Computed properties of LiMnIrO6 (P312)

The starting structure is a calculated one from the Open Quantum Materials Database.

Structure relaxed by r2SCAN in our DFT code. Also run on that structure: the hybrid HSE06 (our DFT code) and r2SCAN+rVV10 (our DFT code). Relaxed separately: the machine-learned potential PET-OMat-S.

Computing times, on virtual CPUs of a shared AMD EPYC server
Method | k-points | One run
r2SCAN (our DFT code) | 7×7×7 | 82 s on 1 CPU
r2SCAN (VASP) | 7×7×7 | not given
r2SCAN+rVV10 (our DFT code) | 7×7×7 | 72 s on 1 CPU
HSE06 (our DFT code) | 7×7×7 | 2.3 min on 6 CPUs
HSE06 (VASP) | 4×4×4 | not given
PET-OMat-S | n/a | under 1 s on 1 CPU
One run is the wall time to compute the 9-atom cell from scratch, at fixed geometry with those k-points, plus any analysis of its bands, orbitals and charges, which differs between methods.

r2SCAN tends to overstate a metal's moments. HSE06 tends to make a metal's bands too wide and its moments too large, so a GGA is often nearer to measurement. The density of states is a broadened average over interpolated bands, and can be 20% or more from the value at the Fermi level itself. Bulk LiMnIrO6 was computed with parallel spins. At its relaxed geometry under PBEsol, the lower of two antiparallel starts ends within 15 meV per magnetic atom, so the true order is left open. That test may not hold for r2SCAN, which finds much larger moments. A review of the runs doubts the spin moment per atom and density of states from r2SCAN+rVV10 (our DFT code) and HSE06 (our DFT code), as the run may have ended in a false, metastable or unconverged electronic or spin state.

Property | Method and value
Spin moment per atom (μB) | HSE06 gives 0.33, r2SCAN+rVV10 gives 0.55
Volume per atom (Å³) | PET-OMat-S gives 11.20
Bulk modulus (GPa) | PET-OMat-S gives 57
Density of states at E_F (states/eV per atom) | HSE06 gives 0.09, r2SCAN+rVV10 gives 0.51

The hybrid HISS in our DFT code has no result, as its electronic state failed the program's own checks.

At 0 K, PBEsol in our DFT code finds no imaginary vibration at the zone centre.

{"space_group": "P312 (No. 149)", "abc_angstrom": [4.974, 4.974, 4.461], "angles": [90, 90, 120], "sites": [["Li", "1c", 0.3333, 0.6667, 0], ["O", "6l", 0.3369, 0.3035, 0.2714], ["Mn", "1f", 0.6667, 0.3333, 0.5], ["Ir", "1b", 0, 0, 0.5]]}